Relaxed structures: K2ScSbTe4

One point defect at a time was put into K2ScSbTe4: Sb-on-Sc antisite; Sb vacancy; Sc-on-Sb antisite. The perfect cell has 32 atoms. Its lattice was held, and the atoms relaxed.

A neutral Sb-on-Sc antisite in K2ScSbTe4 (P2/m), 32-atom cell, relaxed in r2SCAN:
{"group": "C2/m", "cell": {"a": 15.35, "b": 17.561, "c": 9.645, "beta": 122.44}, "sites": [["K", "2a", 0, 0, 0], ["K", "2b", 0, 0.5, 0], ["K", "4g", 0, 0.2457, 0], ["K", "8j", 0.2499, 0.3748, 0.0011], ["Sb", "2d", 0, 0.5, 0.5], ["Sb", "8j", 0.2497, 0.1254, 0.5], ["Sc", "2c", 0, 0, 0.5], ["Sc", "4h", 0, 0.2478, 0.5], ["Te", "4i", 0.2294, 0, 0.7034], ["Te", "4i", 0.2373, 0.5, 0.7114], ["Te", "8j", 0.0122, 0.1239, 0.3002], ["Te", "8j", 0.0128, 0.3698, 0.2967], ["Te", "8j", 0.2292, 0.25, 0.704]]}

A neutral Sb-on-Sc antisite in K2ScSbTe4 (P2/m), 32-atom cell, relaxed in PBEsol:
{"group": "C2/m", "cell": {"a": 15.158, "b": 17.313, "c": 9.552, "beta": 122.39}, "sites": [["K", "2a", 0, 0, 0], ["K", "2b", 0, 0.5, 0], ["K", "4g", 0, 0.2456, 0], ["K", "8j", 0.25, 0.3748, 0.0014], ["Sb", "2d", 0, 0.5, 0.5], ["Sb", "8j", 0.25, 0.1254, 0.5003], ["Sc", "2c", 0, 0, 0.5], ["Sc", "4h", 0, 0.247, 0.5], ["Te", "4i", 0.2291, 0, 0.7034], ["Te", "4i", 0.2373, 0.5, 0.7117], ["Te", "8j", 0.0122, 0.1236, 0.3], ["Te", "8j", 0.0125, 0.3692, 0.2971], ["Te", "8j", 0.2288, 0.25, 0.7041]]}

A neutral Sb vacancy in K2ScSbTe4 (P2/m), 32-atom cell, relaxed in r2SCAN:
{"group": "C2/m", "cell": {"a": 15.35, "b": 17.561, "c": 9.645, "beta": 122.44}, "sites": [["K", "2a", 0, 0, 0], ["K", "2b", 0, 0.5, 0], ["K", "4g", 0, 0.2535, 0], ["K", "8j", 0.2467, 0.1232, 0.9924], ["Sb", "2d", 0, 0.5, 0.5], ["Sb", "4h", 0, 0.2429, 0.5], ["Sc", "8j", 0.2472, 0.1227, 0.5007], ["Te", "4i", 0.2373, 0.5, 0.7014], ["Te", "4i", 0.246, 0, 0.7012], ["Te", "8j", 0.0233, 0.13, 0.2959], ["Te", "8j", 0.0234, 0.3734, 0.3033], ["Te", "8j", 0.2332, 0.2501, 0.6958]]}

A neutral Sb vacancy in K2ScSbTe4 (P2/m), 32-atom cell, relaxed in PBEsol:
{"group": "C2/m", "cell": {"a": 15.158, "b": 17.313, "c": 9.552, "beta": 122.39}, "sites": [["K", "2a", 0, 0, 0], ["K", "2b", 0, 0.5, 0], ["K", "4g", 0, 0.2505, 0], ["K", "8j", 0.248, 0.1236, 0.9944], ["Sb", "2d", 0, 0.5, 0.5], ["Sb", "4h", 0, 0.243, 0.5], ["Sc", "8j", 0.2463, 0.1232, 0.4993], ["Te", "4i", 0.2368, 0.5, 0.7004], ["Te", "4i", 0.243, 0, 0.6983], ["Te", "8j", 0.0225, 0.1266, 0.2969], ["Te", "8j", 0.0258, 0.3735, 0.3034], ["Te", "8j", 0.2352, 0.2494, 0.6964]]}

A neutral Sc-on-Sb antisite in K2ScSbTe4 (P2/m), 32-atom cell, relaxed in r2SCAN:
{"group": "C2/m", "cell": {"a": 15.35, "b": 17.561, "c": 9.645, "beta": 122.44}, "sites": [["K", "2a", 0, 0, 0], ["K", "2b", 0, 0.5, 0], ["K", "4g", 0, 0.2455, 0], ["K", "8j", 0.2489, 0.375, 0.9996], ["Sb", "2d", 0, 0.5, 0.5], ["Sb", "4h", 0, 0.2502, 0.5], ["Sc", "2c", 0, 0, 0.5], ["Sc", "8j", 0.2481, 0.1242, 0.5011], ["Te", "4i", 0.2319, 0, 0.6987], ["Te", "4i", 0.2379, 0.5, 0.6981], ["Te", "8j", 0.0181, 0.1212, 0.3012], ["Te", "8j", 0.0222, 0.3749, 0.297], ["Te", "8j", 0.2377, 0.2507, 0.6984]]}

A neutral Sc-on-Sb antisite in K2ScSbTe4 (P2/m), 32-atom cell, relaxed in PBEsol:
{"group": "C2/m", "cell": {"a": 15.158, "b": 17.313, "c": 9.552, "beta": 122.39}, "sites": [["K", "2a", 0, 0, 0], ["K", "2b", 0, 0.5, 0], ["K", "4g", 0, 0.2453, 0], ["K", "8j", 0.2486, 0.3749, 0.9993], ["Sb", "2d", 0, 0.5, 0.5], ["Sb", "4h", 0, 0.2504, 0.5], ["Sc", "2c", 0, 0, 0.5], ["Sc", "8j", 0.2474, 0.1239, 0.5008], ["Te", "4i", 0.2319, 0, 0.6992], ["Te", "4i", 0.2381, 0.5, 0.698], ["Te", "8j", 0.0178, 0.121, 0.301], ["Te", "8j", 0.0231, 0.3749, 0.2974], ["Te", "8j", 0.2378, 0.2508, 0.698]]}
